Crystal record: Ca2NiPtN (P4/mmm)

This crystal was modelled from Ca2CoPtN (P4/mmm) by replacing Co by Ni.

We optimised the atoms and lattice with plane-wave PBEsol in our DFT code, keeping the symmetry. For comparison we relaxed it with the hybrid HSE06 (our DFT code).

Computing times, on virtual CPUs of a shared AMD EPYC server
Method | k-points | One run
PBEsol (our DFT code) | 8×8×12 | 32 s on 1 CPU
r2SCAN (our DFT code) | 8×8×12 | 28 s on 1 CPU
mBEEF (VASP) | 8×8×12 | not given
HSE06 (our DFT code) | 7×7×10 | 40 s on 4 CPUs
PBEsol+DMFT (w2dynamics) | 14×10×10 | not given
One run is the wall time to compute the 5-atom cell from scratch, at fixed geometry with those k-points, plus any analysis of its bands, orbitals and charges, which differs between methods. DMFT's k-points and times are for primitive cells, which can have fewer atoms, and one run covers its bands and all the iterations of its loop.

The properties listed below are for a state with no moment on Ni. The plasma energy is the unscreened one, from the bands' slopes on the Fermi surface, which was sampled on a fine grid of its own, and not on the k-mesh. It is not the plasmon's energy, which is shifted by transitions between bands. Among metals that have been measured, Drude fits to optical data mostly come within 10% of such values for simple and noble metals. They are up to about 40% lower for transition metals and their compounds, and lower still for strongly correlated ones. The mean over directions is a root mean square, and can be far from the value in any one direction: here the values in the basal plane and along c differ by a factor of up to 3.9. Spin-orbit coupling can matter with Pt: in tests on metals with 5d elements, it lowered the plasma energy by 5% typically and 17% at most. The product ρλ of resistivity and mean free path follows from the Fermi surface alone, which was sampled on a fine grid of its own, and not on the k-mesh. It assumes one mean free path λ for all electrons, and gives neither ρ nor λ by itself. The smaller it is, the less resistivity a thin film's or wire's surfaces add. As a guide to real films it is rough: among metals that have been measured, fits to resistivity against thickness match it for some, and are larger for most, at times tenfold. The mean over directions is a harmonic one, and can be far from the value in any one direction: here the values in the basal plane and along c differ more than tenfold. Spin-orbit coupling can matter with Pt: in tests on W and Pt, it raised ρλ by 10 to 25%. HSE06 tends to make a metal's bands too wide and its moments too large, so a GGA is often nearer to measurement.

The crystal is tetragonal (P4/mmm). Its primitive cell in extended XYZ format, in Å:
5
Lattice="4.9183 0 0 0 4.9183 0 0 0 3.4918" pbc="T T T"
N 0 0 1.746
Ca 0 2.459 1.746
Ca 2.459 0 1.746
Ni 0 0 0
Pt 2.459 2.459 0

At 0 K, PBEsol finds no imaginary vibration in a supercell of 180 atoms.

Formation energy (eV/atom): PBEsol gives −0.721, HSE06 gives −0.654
Volume per atom (Å³): PBEsol gives 16.89, HSE06 gives 17.49
Drude plasma energy (mean over directions), in eV: PBEsol gives 3.64
Resistivity times mean free path, ρλ (mean over directions), in 10⁻¹⁶ Ω m²: PBEsol gives 18.8

It has no band gap in PBEsol, and the states at the Fermi level are mainly Ni d and N p. It has none in HSE06 either. Dynamical mean-field theory (PBEsol+DMFT in w2dynamics; U = 8.9 eV and J = 0.93 eV on Ni d; a static U of 6 eV on N p) describes the paramagnet at 600 K. Such results depend on U and J, and some true Mott insulators stay metals. The paramagnet is a Fermi liquid. It has a mass enhancement of 1.3 and no large unscreened d moment.